Relaxed structures: Hf2Si

The outermost plane of Hf on both faces of a (10-10) film of Hf2Si was replaced by Ti, Zr or Ta. The film has 18 atoms in its cell. They relaxed, at the in-plane lattice that an earlier step gave it.

A (10-10) film of Hf2Si, about 12 Å thick, relaxed in PBEsol:
18
Lattice="7.2248 0 0 0 3.681 0 0 0 24.3107" pbc="T T F"
Hf 1.999 0 6.738
Si 0.015 1.841 7.105
Hf 4.548 1.841 7.245
Si 3.69 0 8.918
Hf 6.523 0 9.027
Hf 1.81 1.841 9.101
Hf 4.537 1.841 10.629
Si 7.224 1.841 11.127
Hf 2.167 0 11.578
Hf 5.779 0 12.733
Si 3.612 1.841 13.184
Hf 0.924 1.841 13.682
Hf 5.423 1.841 15.21
Hf 2.911 0 15.284
Si 0.077 0 15.393
Hf 0.935 1.841 17.065
Si 3.627 1.841 17.206
Hf 5.611 0 17.572

A (10-10) film of Hf2Si, about 12 Å thick, relaxed in r2SCAN:
18
Lattice="7.2248 0 0 0 3.681 0 0 0 24.3107" pbc="T T F"
Hf 1.992 0 6.661
Si 0.017 1.841 7.055
Hf 4.545 1.841 7.175
Si 3.694 0 8.868
Hf 6.532 0 8.997
Hf 1.808 1.841 9.068
Hf 4.532 1.841 10.605
Si 0.001 1.841 11.12
Hf 2.165 0 11.572
Hf 5.778 0 12.739
Si 3.613 1.841 13.19
Hf 0.92 1.841 13.705
Hf 5.42 1.841 15.243
Hf 2.92 0 15.314
Si 0.082 0 15.443
Hf 0.932 1.841 17.136
Si 3.629 1.841 17.256
Hf 5.605 0 17.65

A (10-10) film of Hf2Si, about 12 Å thick, with Ti for the outermost Hf, spin-polarized, relaxed in PBEsol:
18
Lattice="7.2248 0 0 0 3.681 0 0 0 23.835" pbc="T T F"
Ti 1.921 0 6.67
Si 0.032 1.841 6.871
Hf 4.533 1.841 7.053
Si 3.695 0 8.708
Hf 6.532 0 8.792
Hf 1.828 1.841 8.846
Hf 4.55 1.841 10.396
Si 0.015 1.841 10.884
Hf 2.179 0 11.337
Hf 5.791 0 12.498
Si 3.628 1.841 12.951
Hf 0.937 1.841 13.439
Hf 2.92 0 15.043
Hf 5.441 1.841 14.989
Si 0.083 0 15.127
Hf 0.921 1.841 16.782
Si 3.645 1.841 16.964
Ti 5.534 0 17.165

A (10-10) film of Hf2Si, about 12 Å thick, with Ti for the outermost Hf, spin-polarized, relaxed in r2SCAN (doubtful):
18
Lattice="7.2248 0 0 0 3.681 0 0 0 23.835" pbc="T T F"
Ti 1.931 0 6.559
Si 7.217 1.841 6.829
Hf 4.523 1.841 6.999
Si 3.719 0 8.694
Hf 6.538 0 8.786
Hf 1.825 1.841 8.772
Hf 4.549 1.841 10.386
Si 0.027 1.841 10.865
Hf 2.182 0 11.323
Hf 5.795 0 12.512
Si 3.639 1.841 12.97
Hf 0.937 1.841 13.449
Hf 2.926 0 15.049
Si 0.107 0 15.141
Hf 5.437 1.841 15.063
Hf 0.911 1.841 16.836
Si 3.604 1.841 17.006
Ti 5.544 0 17.276

A (10-10) film of Hf2Si, about 12 Å thick, with Zr for the outermost Hf, relaxed in PBEsol:
18
Lattice="7.2248 0 0 0 3.681 0 0 0 23.835" pbc="T T F"
Zr 2 0 6.455
Si 0.017 1.841 6.875
Hf 4.558 1.841 7.021
Si 3.683 0 8.681
Hf 6.521 0 8.796
Hf 1.808 1.841 8.856
Hf 4.535 1.841 10.391
Si 7.224 1.841 10.888
Hf 2.165 0 11.337
Hf 5.778 0 12.498
Si 3.611 1.841 12.947
Hf 0.923 1.841 13.444
Hf 2.908 0 15.039
Hf 5.421 1.841 14.979
Si 0.071 0 15.154
Hf 0.946 1.841 16.814
Si 3.629 1.841 16.96
Zr 5.612 0 17.38

A (10-10) film of Hf2Si, about 12 Å thick, with Zr for the outermost Hf, relaxed in r2SCAN:
18
Lattice="7.2248 0 0 0 3.681 0 0 0 23.835" pbc="T T F"
Zr 1.993 0 6.37
Si 0.017 1.841 6.829
Hf 4.556 1.841 6.951
Si 3.69 0 8.632
Hf 6.53 0 8.77
Hf 1.807 1.841 8.823
Hf 4.53 1.841 10.367
Si 0 1.841 10.882
Hf 2.163 0 11.331
Hf 5.776 0 12.504
Si 3.613 1.841 12.953
Hf 0.918 1.841 13.468
Hf 5.419 1.841 15.012
Hf 2.918 0 15.065
Si 0.077 0 15.203
Hf 0.944 1.841 16.884
Si 3.629 1.841 17.006
Zr 5.606 0 17.465

A (10-10) film of Hf2Si, about 12 Å thick, with Ta for the outermost Hf, relaxed in PBEsol:
18
Lattice="7.2248 0 0 0 3.681 0 0 0 23.835" pbc="T T F"
Ta 2.01 0 6.685
Si 0.068 1.841 6.842
Hf 4.476 1.841 7.004
Si 3.695 0 8.713
Hf 6.51 0 8.756
Hf 1.825 1.841 8.876
Hf 4.536 1.841 10.399
Si 7.222 1.841 10.879
Hf 2.169 0 11.348
Hf 5.781 0 12.487
Si 3.61 1.841 12.956
Hf 0.924 1.841 13.436
Hf 5.438 1.841 14.959
Si 0.083 0 15.122
Hf 2.898 0 15.079
Hf 0.863 1.841 16.831
Si 3.68 1.841 16.993
Ta 5.622 0 17.15

A (10-10) film of Hf2Si, about 12 Å thick, with Ta for the outermost Hf, relaxed in r2SCAN:
18
Lattice="7.2248 0 0 0 3.681 0 0 0 23.835" pbc="T T F"
Ta 2.009 0 6.612
Si 0.068 1.841 6.797
Hf 4.466 1.841 6.938
Si 3.698 0 8.665
Hf 6.522 0 8.73
Hf 1.824 1.841 8.842
Hf 4.531 1.841 10.377
Si 0.001 1.841 10.873
Hf 2.168 0 11.344
Hf 5.78 0 12.491
Si 3.613 1.841 12.962
Hf 0.919 1.841 13.458
Hf 5.436 1.841 14.993
Hf 2.91 0 15.105
Si 0.086 0 15.17
Hf 0.854 1.841 16.897
Si 3.68 1.841 17.038
Ta 5.621 0 17.223
